Trigonal YCuSTe from first principles

The starting structure is a calculated one from the Alexandria database (agm005181067).

How was it computed?
We optimised the atoms and lattice with plane-wave PBEsol in VASP, keeping the symmetry. We then ran the hybrid HSE06 (VASP) on the result. For comparison we relaxed it with the machine-learned potential PET-OMat-S and r2SCAN (VASP).

Computing times, on virtual CPUs of a shared Intel Xeon server
Method | k-points | One run
PBEsol (VASP) | 7×7×7 | 81 s on 4 CPUs
r2SCAN (VASP) | 7×7×7 | 2.5 min on 16 CPUs
TASK (VASP) | 7×7×7 | 14 min on 1 CPU
HSE06 (VASP) | 4×4×4 | 20 min on 16 CPUs
PET-OMat-S | n/a | under 1 s on 1 CPU
One run is the wall time to compute the 8-atom cell from scratch, at fixed geometry with those k-points, plus any analysis of its bands, orbitals and charges, which differs between methods. Semilocal runs correct the energies, forces and stresses of HSE06 (VASP) for a coarse k-mesh, and a single run's time leaves them out.

Spin-orbit coupling is left out of the properties listed below, though the crystal holds Te. The formation energy's elemental references include the S8 molecule. The HSE06 k-mesh is coarse, which can put its gap about 0.05 eV off.

What does the calculation predict?
Property | PBEsol | HSE06 | PET-OMat-S | r2SCAN
Band gap (eV) | 1.03 | 1.91 | n/a | 1.38
Formation energy (eV/atom) | −1.139 | n/a | −1.132 | −1.324
Volume per atom (Å³) | 22.76 | n/a | 23.77 | 23.67

In PBEsol the gap is indirect; the valence edge is mainly Cu d and Te p.

What is known of its stability?
At 0 K, PET-OMat-S finds a vibration that is very soft or unstable.

Where are the atoms?
The crystal is trigonal (R-3m). Its primitive cell in POSCAR format:
YCuSTe
1.0
-4.3431 0 0
2.1716 -3.7612 0
2.1716 1.2537 11.1482
S Cu Y Te
2 2 2 2
Direct
0.3926 0.1963 0.5889
0.6074 0.8037 0.4111
0.6129 0.3065 0.9194
0.3871 0.6935 0.0806
0.2249 0.1125 0.3374
0.7751 0.8875 0.6626
0.7693 0.3847 0.154
0.2307 0.6153 0.846

Y has 4 S at 2.64 to 2.80 and 3 Te at 3.24 Å; Cu has 4 Te at 2.62 to 2.64 Å.